Relaxed structures: CaMgCu

In CaMgCu, one Cu atom in 18 (next to 3 Ca and 6 Mg) was replaced by Fe, Pt or Au. All runs used one cell of 54 atoms, in which the atoms and the lattice relaxed.

CaMgCu (P31m), relaxed in r2SCAN:
{"group": "P31m", "cell": {"a": 7.465, "c": 4.229}, "sites": [["Ca", "3c", 0, 0.411, 0.9998], ["Cu", "1a", 0, 0, 0.0007], ["Cu", "2b", "1/3", "2/3", 0.4998], ["Mg", "3c", 0, 0.7581, 0.5001]]}

CaMgCu (P31m), relaxed in PBEsol:
{"group": "P31m", "cell": {"a": 7.393, "c": 4.19}, "sites": [["Ca", "3c", 0, 0.411, 0.9998], ["Cu", "1a", 0, 0, 0.0005], ["Cu", "2b", "1/3", "2/3", 0.4997], ["Mg", "3c", 0, 0.7564, 0.5002]]}

CaMgCu (P31m), relaxed in HSE06:
{"group": "P31m", "cell": {"a": 7.564, "c": 4.275}, "sites": [["Ca", "3c", 0, 0.4107, 0.9997], ["Cu", "1a", 0, 0, 0.0008], ["Cu", "2b", "1/3", "2/3", 0.4998], ["Mg", "3c", 0, 0.758, 0.5001]]}

Fe substituting for Cu (next to 3 Ca and 6 Mg) in CaMgCu (P31m), 1 in 18, spin-polarized, relaxed in r2SCAN:
{"group": "R3m", "cell": {"a": 12.962, "c": 25.313}, "sites": [["Ca", "9b", 0.1954, 0.3909, 0.6669], ["Ca", "9b", 0.1956, 0.3912, 0.9999], ["Ca", "9b", 0.1961, 0.3921, 0.5003], ["Ca", "9b", 0.1966, 0.3932, 0.3334], ["Ca", "9b", 0.1966, 0.3933, 0.1667], ["Ca", "9b", 0.1967, 0.3935, 0.833], ["Cu", "3a", 0, 0, 0.1666], ["Cu", "3a", 0, 0, 0.3331], ["Cu", "3a", 0, 0, 0.4998], ["Cu", "3a", 0, 0, 0.667], ["Cu", "3a", 0, 0, 0.8339], ["Cu", "18c", 0.0002, 0.3349, 0.0837], ["Cu", "18c", 0.0013, 0.3335, 0.2496], ["Fe", "3a", 0, 0, 0.9992], ["Mg", "9b", 0.0804, 0.1608, 0.5833], ["Mg", "9b", 0.0805, 0.1609, 0.4163], ["Mg", "9b", 0.0805, 0.161, 0.7508], ["Mg", "9b", 0.0807, 0.1614, 0.2499], ["Mg", "9b", 0.0812, 0.1625, 0.0835], ["Mg", "9b", 0.0816, 0.1633, 0.9161]]}

Fe substituting for Cu (next to 3 Ca and 6 Mg) in CaMgCu (P31m), 1 in 18, spin-polarized, relaxed in PBEsol:
{"group": "R3m", "cell": {"a": 12.842, "c": 24.959}, "sites": [["Ca", "9b", 0.1959, 0.3919, 0], ["Ca", "9b", 0.1963, 0.3926, 0.1666], ["Ca", "9b", 0.1965, 0.3929, 0.3333], ["Ca", "9b", 0.1965, 0.393, 0.833], ["Ca", "9b", 0.1967, 0.3933, 0.5004], ["Ca", "9b", 0.1971, 0.3942, 0.6667], ["Cu", "3a", 0, 0, 0.1664], ["Cu", "3a", 0, 0, 0.3333], ["Cu", "3a", 0, 0, 0.4999], ["Cu", "3a", 0, 0, 0.6667], ["Cu", "3a", 0, 0, 0.8337], ["Cu", "18c", 0, 0.3349, 0.0837], ["Cu", "18c", 0.0004, 0.335, 0.9162], ["Fe", "3a", 0, 0, 0], ["Mg", "9b", 0.081, 0.162, 0.0822], ["Mg", "9b", 0.081, 0.162, 0.9178], ["Mg", "9b", 0.0811, 0.1622, 0.2499], ["Mg", "9b", 0.0811, 0.1623, 0.4166], ["Mg", "9b", 0.0813, 0.1626, 0.7502], ["Mg", "9b", 0.0813, 0.1626, 0.5834]]}

Pt substituting for Cu (next to 3 Ca and 6 Mg) in CaMgCu (P31m), 1 in 18, relaxed in r2SCAN:
{"group": "R3m", "cell": {"a": 12.929, "c": 25.343}, "sites": [["Ca", "9b", 0.1959, 0.3919, 0.8336], ["Ca", "9b", 0.1961, 0.3922, 0.1664], ["Ca", "9b", 0.1962, 0.3924, 0.3333], ["Ca", "9b", 0.1966, 0.3932, 0.5], ["Ca", "9b", 0.1968, 0.3937, 0.9999], ["Ca", "9b", 0.1977, 0.3953, 0.6667], ["Cu", "3a", 0, 0, 0.167], ["Cu", "3a", 0, 0, 0.3333], ["Cu", "3a", 0, 0, 0.5002], ["Cu", "3a", 0, 0, 0.6668], ["Cu", "3a", 0, 0, 0.833], ["Cu", "18c", 0.0001, 0.3331, 0.25], ["Cu", "18c", 0.0002, 0.3338, 0.0833], ["Mg", "9b", 0.08, 0.16, 0.9176], ["Mg", "9b", 0.0801, 0.1602, 0.0826], ["Mg", "9b", 0.0806, 0.1611, 0.4168], ["Mg", "9b", 0.0807, 0.1613, 0.2499], ["Mg", "9b", 0.0808, 0.1616, 0.5835], ["Mg", "9b", 0.0809, 0.1618, 0.7497], ["Pt", "3a", 0, 0, 0.0002]]}

Pt substituting for Cu (next to 3 Ca and 6 Mg) in CaMgCu (P31m), 1 in 18, relaxed in PBEsol:
{"group": "R3m", "cell": {"a": 12.804, "c": 25.126}, "sites": [["Ca", "9b", 0.196, 0.3921, 0.8335], ["Ca", "9b", 0.1962, 0.3924, 0.1665], ["Ca", "9b", 0.1962, 0.3924, 0.3333], ["Ca", "9b", 0.1965, 0.3931, 0.4999], ["Ca", "9b", 0.1967, 0.3934, 0.9999], ["Ca", "9b", 0.1978, 0.3956, 0.6666], ["Cu", "3a", 0, 0, 0.1672], ["Cu", "3a", 0, 0, 0.3333], ["Cu", "3a", 0, 0, 0.5002], ["Cu", "3a", 0, 0, 0.6668], ["Cu", "3a", 0, 0, 0.8328], ["Cu", "18c", 0, 0.3331, 0.2499], ["Cu", "18c", 0.0001, 0.3331, 0.4167], ["Mg", "9b", 0.0807, 0.1614, 0.9173], ["Mg", "9b", 0.0808, 0.1615, 0.0829], ["Mg", "9b", 0.0811, 0.1622, 0.4168], ["Mg", "9b", 0.0813, 0.1625, 0.25], ["Mg", "9b", 0.0814, 0.1627, 0.5835], ["Mg", "9b", 0.0815, 0.163, 0.7497], ["Pt", "3a", 0, 0, 0.0002]]}

Au substituting for Cu (next to 3 Ca and 6 Mg) in CaMgCu (P31m), 1 in 18, relaxed in r2SCAN:
{"group": "R3m", "cell": {"a": 12.931, "c": 25.448}, "sites": [["Au", "3a", 0, 0, 0.0001], ["Ca", "9b", 0.1959, 0.3919, 0.6667], ["Ca", "9b", 0.196, 0.3921, 0.4997], ["Ca", "9b", 0.1963, 0.3927, 0.8334], ["Ca", "9b", 0.1963, 0.3927, 0.3334], ["Ca", "9b", 0.1964, 0.3928, 0.9998], ["Ca", "9b", 0.1968, 0.3935, 0.1668], ["Cu", "3a", 0, 0, 0.1673], ["Cu", "3a", 0, 0, 0.3332], ["Cu", "3a", 0, 0, 0.5001], ["Cu", "3a", 0, 0, 0.667], ["Cu", "3a", 0, 0, 0.833], ["Cu", "18c", 0.0002, 0.3335, 0.2499], ["Cu", "18c", 0.0004, 0.3336, 0.0833], ["Mg", "9b", 0.0805, 0.161, 0.4165], ["Mg", "9b", 0.0805, 0.161, 0.5835], ["Mg", "9b", 0.0807, 0.1614, 0.7502], ["Mg", "9b", 0.0808, 0.1615, 0.25], ["Mg", "9b", 0.0812, 0.1625, 0.9154], ["Mg", "9b", 0.0813, 0.1627, 0.0846]]}

Au substituting for Cu (next to 3 Ca and 6 Mg) in CaMgCu (P31m), 1 in 18, relaxed in PBEsol:
{"group": "R3m", "cell": {"a": 12.807, "c": 25.228}, "sites": [["Au", "3a", 0, 0, 0.0001], ["Ca", "9b", 0.1958, 0.3916, 0.6667], ["Ca", "9b", 0.196, 0.3921, 0.4997], ["Ca", "9b", 0.1963, 0.3926, 0.9999], ["Ca", "9b", 0.1964, 0.3927, 0.3334], ["Ca", "9b", 0.1964, 0.3928, 0.8334], ["Ca", "9b", 0.1968, 0.3936, 0.1668], ["Cu", "3a", 0, 0, 0.1673], ["Cu", "3a", 0, 0, 0.3332], ["Cu", "3a", 0, 0, 0.5], ["Cu", "3a", 0, 0, 0.667], ["Cu", "3a", 0, 0, 0.833], ["Cu", "18c", 0.0003, 0.3335, 0.2499], ["Cu", "18c", 0.0003, 0.3336, 0.0834], ["Mg", "9b", 0.081, 0.1621, 0.4164], ["Mg", "9b", 0.081, 0.1621, 0.5834], ["Mg", "9b", 0.0813, 0.1625, 0.7502], ["Mg", "9b", 0.0813, 0.1627, 0.2501], ["Mg", "9b", 0.0819, 0.1637, 0.9153], ["Mg", "9b", 0.082, 0.1639, 0.0847]]}

Au substituting for Cu (next to 3 Ca and 6 Mg) in CaMgCu (P31m), 1 in 18, relaxed in HSE06:
{"group": "R3m", "cell": {"a": 13.097, "c": 25.725}, "sites": [["Au", "3a", 0, 0, 0.0002], ["Ca", "9b", 0.1963, 0.3926, 0.4998], ["Ca", "9b", 0.1963, 0.3927, 0.8335], ["Ca", "9b", 0.1964, 0.3927, 0.6667], ["Ca", "9b", 0.1964, 0.3928, 0.3333], ["Ca", "9b", 0.1965, 0.393, 0.9999], ["Ca", "9b", 0.1967, 0.3934, 0.1667], ["Cu", "3a", 0, 0, 0.1673], ["Cu", "3a", 0, 0, 0.3332], ["Cu", "3a", 0, 0, 0.5001], ["Cu", "3a", 0, 0, 0.667], ["Cu", "3a", 0, 0, 0.833], ["Cu", "18c", 0.0002, 0.3335, 0.25], ["Cu", "18c", 0.0003, 0.3336, 0.0833], ["Mg", "9b", 0.0805, 0.1611, 0.4165], ["Mg", "9b", 0.0806, 0.1612, 0.5834], ["Mg", "9b", 0.0808, 0.1615, 0.7501], ["Mg", "9b", 0.0808, 0.1615, 0.25], ["Mg", "9b", 0.081, 0.162, 0.9159], ["Mg", "9b", 0.0811, 0.1622, 0.0842]]}
